Relaxed structures: CuAl3

One point defect at a time was put into CuAl3: Al vacancy (next to 9 Al and 3 Cu); Al vacancy (next to 12 Al); Cu vacancy. The perfect cell has 36 atoms. Its lattice was held, and the atoms relaxed.

A neutral Al vacancy (next to 9 Al and 3 Cu) in CuAl3 (P-3m1), 36-atom cell, relaxed in PBEsol (GPAW):
{"group": "R3m", "cell": {"a": 8.363, "c": 26.442}, "sites": [["Al", "3a", 0, 0, 0.3669], ["Al", "3a", 0, 0, 0.7006], ["Al", "9b", 0.1108, 0.2215, 0.1881], ["Al", "9b", 0.1108, 0.2217, 0.5216], ["Al", "9b", 0.111, 0.5555, 0.5213], ["Al", "9b", 0.22, 0.11, 0.9456], ["Al", "9b", 0.222, 0.444, 0.2776], ["Al", "9b", 0.2221, 0.4442, 0.9449], ["Al", "18c", 0.0055, 0.3371, 0.7009], ["Cu", "9b", 0.219, 0.1095, 0.1109], ["Cu", "9b", 0.2208, 0.4416, 0.1102], ["Cu", "9b", 0.2219, 0.4438, 0.4444]]}

A neutral Al vacancy (next to 12 Al) in CuAl3 (P-3m1), 36-atom cell, relaxed in PBEsol (GPAW):
{"group": "R-3m", "cell": {"a": 8.363, "c": 26.442}, "sites": [["Al", "6c", 0, 0, 0.3328], ["Al", "18f", 0, 0.3294, 0], ["Al", "18h", 0.1104, 0.2208, 0.0879], ["Al", "18h", 0.1109, 0.5555, 0.423], ["Al", "18h", 0.111, 0.222, 0.4228], ["Cu", "3b", 0, 0, 0.5], ["Cu", "6c", 0, 0, 0.1658], ["Cu", "18g", 0, 0.333, 0.5]]}

A neutral Cu vacancy in CuAl3 (P-3m1), 36-atom cell, relaxed in PBEsol (GPAW):
{"group": "R-3m", "cell": {"a": 8.363, "c": 26.442}, "sites": [["Al", "3b", 0, 0, 0.5], ["Al", "6c", 0, 0, 0.1646], ["Al", "18g", 0, 0.3343, 0.5], ["Al", "18h", 0.1097, 0.5549, 0.2569], ["Al", "18h", 0.1103, 0.2207, 0.9257], ["Al", "18h", 0.1107, 0.2213, 0.255], ["Cu", "6c", 0, 0, 0.3328], ["Cu", "18f", 0, 0.3406, 0]]}
